Relaxed structures: Cd5HgS4Te2

One point defect at a time was put into Cd5HgS4Te2: S vacancy (site 4 of 4); Hg-on-Te antisite (next to 3 Cd and 1 Hg). The perfect cell has 24 atoms. Its lattice was held, and the atoms relaxed.

Cd5HgS4Te2 (P1), relaxed in HSE06:
24
Lattice="-0.0007 -8.6472 -0.0001 -2.5111 -4.3237 7.071 -8.7274 2.161 -7.0497" pbc="T T T"
S -8.35 -4.324 -5.567
S -8.35 -0.001 -5.567
Cd -9.927 -8.648 -3.488
Cd -9.927 -4.325 -3.488
Te -5.439 -6.485 -3.229
Te -5.438 -2.162 -3.229
S -9.556 -6.486 -2.045
S -9.555 -2.163 -2.045
Cd -7.176 -6.486 -1.032
Cd -7.176 -2.162 -1.032
Te -2.489 -8.648 -0.822
Te -2.489 -4.325 -0.822
Hg -11.108 -6.486 0.062
Hg -11.108 -2.162 0.062
S -6.707 -8.648 0.322
S -6.707 -4.324 0.322
Cd -4.317 -8.648 1.323
Cd -4.316 -4.324 1.323
Cd -8.44 -8.647 2.186
Cd -8.44 -4.324 2.186
S -3.653 -6.486 2.604
S -3.652 -2.162 2.604
Cd -5.25 -10.81 4.541
Cd -5.25 -6.486 4.541

A neutral S vacancy (site 4 of 4) in Cd5HgS4Te2 (P1), 24-atom cell, relaxed in HSE06:
23
Lattice="-0.0007 -8.6472 -0.0001 -2.5111 -4.3237 7.071 -8.7274 2.161 -7.0497" pbc="T T T"
Hg -8.332 -3.126 -6.491
S -8.276 -0.09 -5.51
Cd -9.955 -8.533 -3.588
Te -5.46 -6.211 -3.405
Te -5.427 -2.128 -3.257
S -9.554 -6.511 -2.077
S -9.587 -2.15 -2.065
Cd -7.163 -6.401 -1.167
Cd -7.167 -2.134 -1.055
Te -2.503 -8.486 -0.872
Te -2.132 -4.283 -0.649
S -6.686 -8.562 0.207
S -6.665 -4.285 0.285
Cd -4.246 -4.265 1.221
Cd -4.334 -8.612 1.292
Cd -8.626 -8.419 1.901
Cd -8.351 -4.214 2.215
S -3.688 -10.747 2.579
S -3.73 -6.447 2.632
Cd -1.576 -6.543 3.972
Cd -5.291 -10.537 4.531
Cd -5.284 -6.501 4.664
Hg -2.466 -4.857 6.937

A neutral S vacancy (site 4 of 4) in Cd5HgS4Te2 (P1), 24-atom cell, relaxed in PBEsol:
23
Lattice="-0.001 -8.5412 -0.0004 -2.4865 -4.2706 7.0079 -8.6392 2.1339 -6.9861" pbc="T T T"
Hg -8.25 -3.068 -6.466
S -8.199 -0.139 -5.484
Cd -9.842 -8.442 -3.557
Te -5.424 -6.135 -3.378
Te -5.361 -2.134 -3.227
S -9.47 -2.11 -2.051
S -9.484 -6.452 -2.016
Cd -7.095 -6.334 -1.147
Cd -7.081 -2.111 -1.038
Te -2.488 -8.351 -0.868
Te -2.096 -4.205 -0.635
Hg -11.07 -2.64 -0.106
S -6.62 -8.464 0.219
S -6.602 -4.244 0.291
Cd -4.208 -4.211 1.207
Cd -4.291 -8.512 1.286
Cd -8.586 -8.33 1.862
Cd -8.275 -4.183 2.206
S -3.643 -10.62 2.561
S -3.675 -6.363 2.595
Cd -1.555 -6.461 3.952
Cd -5.251 -10.369 4.478
Cd -5.207 -6.394 4.612

A neutral S vacancy (site 4 of 4) in Cd5HgS4Te2 (P1), 24-atom cell, relaxed in r2SCAN:
23
Lattice="-0.0009 -8.6451 -0.0001 -2.5122 -4.3227 7.0619 -8.7165 2.1602 -7.0356" pbc="T T T"
Hg -8.347 -3.202 -6.454
S -8.265 -0.122 -5.504
Cd -9.937 -8.529 -3.577
Te -5.457 -6.225 -3.393
Te -5.416 -2.139 -3.253
S -9.562 -6.509 -2.053
S -9.572 -2.132 -2.066
Cd -7.17 -6.399 -1.158
Cd -7.163 -2.127 -1.051
Te -2.502 -8.462 -0.877
Te -2.116 -4.26 -0.643
Hg -11.185 -2.696 -0.093
S -6.686 -8.558 0.213
S -6.659 -4.283 0.281
Cd -4.243 -4.257 1.213
Cd -4.333 -8.604 1.293
Cd -8.63 -8.44 1.906
Cd -8.343 -4.225 2.208
S -3.681 -10.738 2.572
S -3.718 -6.435 2.618
Cd -1.566 -6.532 3.968
Cd -5.284 -10.501 4.52
Cd -5.267 -6.483 4.653

A neutral Hg-on-Te antisite (next to 3 Cd and 1 Hg) in Cd5HgS4Te2 (P1), 24-atom cell, relaxed in HSE06:
24
Lattice="-0.0007 -8.6472 -0.0001 -2.5111 -4.3237 7.071 -8.7274 2.161 -7.0497" pbc="T T T"
Hg -8.427 -6.465 -6.165
S -8.263 -4.1 -5.749
S -8.339 -0.163 -5.621
Cd -5.999 -0.155 -4.681
Cd -9.74 -4.163 -3.662
Cd -9.867 -0.123 -3.521
Te -5.459 -6.455 -3.226
Te -5.161 -2.242 -2.985
S -9.316 -6.471 -2.42
S -9.565 -2.184 -2.07
Cd -7.248 -2.178 -1.05
Cd -7.19 -6.491 -0.985
Te -2.288 -8.562 -0.613
Hg -2.917 -4.603 -0.6
S -6.723 -8.655 0.326
S -6.906 -4.343 0.402
Cd -4.358 -8.635 1.303
Cd -4.629 -4.408 1.495
Cd -8.423 -8.513 2.222
S -3.618 -6.487 2.599
S -3.682 -2.2 2.574
Cd -5.316 -11.158 4.407
Cd -4.868 -6.448 4.779
Hg -2.769 -8.034 5.861

A neutral Hg-on-Te antisite (next to 3 Cd and 1 Hg) in Cd5HgS4Te2 (P1), 24-atom cell, relaxed in PBEsol:
24
Lattice="-0.001 -8.5412 -0.0004 -2.4865 -4.2706 7.0079 -8.6392 2.1339 -6.9861" pbc="T T T"
Hg -8.316 -6.227 -6.714
S -8.278 -3.914 -5.713
S -8.228 0.032 -5.562
Cd -5.9 -0.125 -4.673
Cd -9.673 -4.187 -3.591
Cd -9.746 0.01 -3.488
Te -5.466 -6.305 -3.264
Te -5.05 -2.192 -2.975
S -9.34 -6.342 -2.222
S -9.432 -2.097 -2.032
Cd -7.111 -6.392 -0.999
Cd -7.089 -2.121 -1.044
Te -2.342 -8.535 -0.725
Hg -2.921 -4.932 -0.586
S -6.65 -8.516 0.329
S -6.764 -4.268 0.384
Cd -4.303 -8.516 1.301
Cd -4.54 -4.395 1.548
Cd -8.42 -8.309 2.144
S -3.59 -2.182 2.503
S -3.58 -6.461 2.665
Cd -5.317 -11.066 4.23
Cd -4.746 -6.705 4.893
Hg -2.754 -7.986 6.372

A neutral Hg-on-Te antisite (next to 3 Cd and 1 Hg) in Cd5HgS4Te2 (P1), 24-atom cell, relaxed in r2SCAN:
24
Lattice="-0.0009 -8.6451 -0.0001 -2.5122 -4.3227 7.0619 -8.7165 2.1602 -7.0356" pbc="T T T"
Hg -8.383 -6.462 -6.113
S -8.268 -4.076 -5.759
S -8.32 -0.179 -5.614
Cd -5.98 -0.166 -4.667
Cd -9.74 -4.169 -3.651
Cd -9.85 -0.127 -3.508
Te -5.442 -6.447 -3.237
Te -5.152 -2.246 -2.963
S -9.304 -6.473 -2.422
S -9.577 -2.19 -2.05
Cd -7.179 -6.485 -0.995
Cd -7.257 -2.174 -1.041
Te -2.267 -8.564 -0.611
Hg -2.97 -4.655 -0.629
S -6.721 -8.647 0.322
S -6.89 -4.339 0.4
Cd -4.353 -8.618 1.287
Cd -4.62 -4.384 1.517
Cd -8.428 -8.489 2.213
S -3.616 -6.475 2.596
S -3.66 -2.185 2.561
Cd -5.294 -11.141 4.409
Cd -4.862 -6.474 4.796
Hg -2.801 -8.046 5.871
